Relaxed structures: Pd4Au2Cu5

Films of Pd4Au2Cu5 were cut with (001) or (100) faces. Each has the bulk's composition, and bare surfaces. Indices refer to the conventional cell of the ordered crystal (C2/m). The in-plane lattice was held at the bulk's, and all atoms relaxed.

Pd4Au2Cu5 (C2/m), relaxed in PBEsol:
{"group": "C2/m", "cell": {"a": 13.436, "b": 3.839, "c": 6.103, "beta": 107.7}, "sites": [["Au", "4i", 0.093, 0, 0.4504], ["Cu", "2a", 0, 0, 0], ["Cu", "4i", 0.0465, 0.5, 0.7269], ["Cu", "4i", 0.2272, 0.5, 0.6419], ["Pd", "4i", 0.1339, 0.5, 0.1768], ["Pd", "4i", 0.1783, 0, 0.9082]]}

The (001) surface of Pd4Au2Cu5 (C2/m), 11.6 Å film, relaxed in r2SCAN:
22
Lattice="7.0221 -0.0072 0 -1.0638 3.7232 0 0 0 24.0522" pbc="T T F"
Au 2.05 0.586 6.557
Cu 4.661 1.332 7.154
Cu 0.157 2.058 7.553
Pd 2.655 2.772 8.046
Pd 5.279 3.522 8.431
Cu 1.771 0.506 9.136
Pd 4.256 1.216 9.657
Pd -0.193 1.958 10.14
Cu 2.334 2.68 10.697
Cu 4.84 3.397 11.154
Au 1.381 0.395 11.737
Au 3.996 1.142 12.315
Cu -0.527 1.863 12.898
Cu 1.979 2.579 13.355
Pd 4.506 3.301 13.912
Pd 1.12 0.32 14.396
Cu 3.606 1.03 14.916
Pd 6.056 1.73 15.621
Pd 1.658 2.487 16.006
Cu 4.156 3.201 16.499
Cu 0.716 0.204 16.898
Au 3.327 0.951 17.495

The (001) surface of Pd4Au2Cu5 (C2/m), 11.6 Å film, relaxed in PBEsol:
22
Lattice="6.9868 -0.0003 0 -1.0548 3.6918 0 0 0 24.0522" pbc="T T F"
Au 2.064 0.59 6.595
Cu 4.652 1.329 7.178
Cu 0.175 2.046 7.587
Pd 2.662 2.757 8.076
Pd 5.26 3.499 8.469
Cu 1.772 0.506 9.158
Pd 4.248 1.214 9.669
Pd -0.188 1.943 10.156
Cu 2.328 2.662 10.707
Cu 4.825 3.375 11.168
Au 1.379 0.394 11.744
Au 3.972 1.135 12.308
Cu 6.458 1.845 12.884
Cu 1.969 2.559 13.346
Pd 4.485 3.278 13.896
Pd 1.103 0.315 14.383
Cu 3.58 1.023 14.895
Pd 6.023 1.721 15.583
Pd 1.634 2.463 15.977
Cu 4.122 3.174 16.465
Cu 0.699 0.2 16.874
Au 3.288 0.939 17.457

The (100) surface of Pd4Au2Cu5 (C2/m), 12.8 Å film, relaxed in r2SCAN:
22
Lattice="3.8722 0 0 0 6.161 0 0 0 25.2171" pbc="T T F"
Cu 0 5.215 6.706
Pd 1.936 0.743 7.14
Pd 0 2.574 7.682
Au 1.936 4.407 8.155
Cu 0 0.234 8.847
Cu 1.936 2.058 9.39
Cu 0 3.92 9.971
Au 1.936 5.823 10.593
Pd 0 1.514 11.137
Pd 1.936 3.36 11.672
Cu 0 5.189 12.301
Cu 1.936 0.996 12.916
Pd 0 2.825 13.545
Pd 1.936 4.671 14.08
Au 0 0.362 14.624
Cu 1.936 2.265 15.246
Cu 0 4.127 15.827
Cu 1.936 5.951 16.37
Au 0 1.778 17.062
Pd 1.936 3.612 17.535
Pd 0 5.442 18.077
Cu 1.936 0.97 18.511

The (100) surface of Pd4Au2Cu5 (C2/m), 12.8 Å film, relaxed in PBEsol:
22
Lattice="3.8396 0 0 0 6.1031 0 0 0 25.2171" pbc="T T F"
Cu 0 5.182 6.712
Pd 1.92 0.766 7.159
Pd 0 2.571 7.689
Au 1.92 4.388 8.168
Cu 0 0.244 8.857
Cu 1.92 2.056 9.403
Cu 0 3.894 9.978
Au 1.92 5.771 10.594
Pd 0 1.507 11.144
Pd 1.92 3.332 11.684
Cu 0 5.151 12.305
Cu 1.92 0.976 12.912
Pd 0 2.795 13.533
Pd 1.92 4.62 14.073
Au 0 0.355 14.623
Cu 1.92 2.233 15.239
Cu 0 4.071 15.814
Cu 1.92 5.883 16.36
Au 0 1.739 17.049
Pd 1.92 3.556 17.528
Pd 0 5.361 18.058
Cu 1.92 0.944 18.505
